Relaxed structures: CaCO

Films of CaCO with (100) faces were cut to different thicknesses. Each has the bulk's composition, and bare surfaces. The in-plane lattice was held at the bulk's, and all atoms relaxed.

The (100) surface of CaCO (I4mm), 3.6 Å film, relaxed in PBEsol (GPAW):
6
Lattice="3.6157 0 0 0 6.0543 0 0 0 14.8076" pbc="T T F"
O 1.808 0.622 6.36
C 1.808 5.414 6.478
Ca 1.808 3.046 6.8
Ca 0 0.018 8.007
C 0 2.387 8.329
O 0 3.649 8.447

The (100) surface of CaCO (I4mm), 5.4 Å film, relaxed in PBEsol (GPAW):
9
Lattice="3.6157 0 0 0 6.0543 0 0 0 16.6152" pbc="T T F"
O 1.808 0.6 6.167
C 1.808 5.454 6.39
Ca 1.808 3.014 6.768
Ca 0 0.002 8.308
C 0 2.341 8.308
O 0 3.74 8.308
Ca 1.808 3.014 9.847
C 1.808 5.454 10.225
O 1.808 0.6 10.448

The (100) surface of CaCO (I4mm), 7.2 Å film, relaxed in PBEsol (GPAW):
12
Lattice="3.6157 0 0 0 6.0543 0 0 0 18.4228" pbc="T T F"
O 1.808 0.563 6.235
C 1.808 5.399 6.36
Ca 1.808 3.011 6.717
O 0 3.75 8.168
C 0 2.418 8.28
Ca 0 6.049 8.3
Ca 1.808 3.021 10.123
C 1.808 5.446 10.143
O 1.808 0.723 10.254
Ca 0 6.038 11.706
C 0 2.372 12.063
O 0 3.59 12.188

The (100) surface of CaCO (I4mm), 9.0 Å film, relaxed in PBEsol (GPAW):
15
Lattice="3.6157 0 0 0 6.0543 0 0 0 20.2304" pbc="T T F"
O 1.808 0.558 6.344
C 1.808 5.384 6.426
Ca 1.808 3.002 6.746
Ca 0 0.042 8.273
C 0 2.401 8.272
O 0 3.731 8.286
O 1.808 0.658 10.115
Ca 1.808 3.02 10.115
C 1.808 5.439 10.115
O 0 3.731 11.945
Ca 0 0.042 11.958
C 0 2.401 11.959
Ca 1.808 3.002 13.484
C 1.808 5.384 13.805
O 1.808 0.558 13.886
